Relaxed structures: Nb3N2

Biaxial strain was applied to Nb3N2 in the (0001) plane. Positive strain is tensile. The atoms and the rest of the lattice relaxed, so that the only stress is the imposed one.

Nb3N2 (R-3m), +1% biaxial strain in the (0001) plane, relaxed in PBE (VASP):
{"group": "R-3m", "cell": {"a": 3.145, "c": 22.254}, "sites": [["N", "6c", 0, 0, 0.3912], ["Nb", "3a", 0, 0, 0], ["Nb", "6c", 0, 0, 0.222]]}

Nb3N2 (R-3m), +2% biaxial strain in the (0001) plane, relaxed in PBE (VASP):
{"group": "R-3m", "cell": {"a": 3.177, "c": 22.053}, "sites": [["N", "6c", 0, 0, 0.3913], ["Nb", "3a", 0, 0, 0], ["Nb", "6c", 0, 0, 0.2222]]}

Nb3N2 (R-3m), +3% biaxial strain in the (0001) plane, relaxed in PBE (VASP):
{"group": "R-3m", "cell": {"a": 3.208, "c": 21.85}, "sites": [["N", "6c", 0, 0, 0.3914], ["Nb", "3a", 0, 0, 0], ["Nb", "6c", 0, 0, 0.2225]]}

Nb3N2 (R-3m), +3% biaxial strain in the (0001) plane, other dimensions held, relaxed in PBE (VASP):
{"group": "R-3m", "cell": {"a": 3.208, "c": 22.455}, "sites": [["N", "6c", 0, 0, 0.391], ["Nb", "3a", 0, 0, 0], ["Nb", "6c", 0, 0, 0.2229]]}
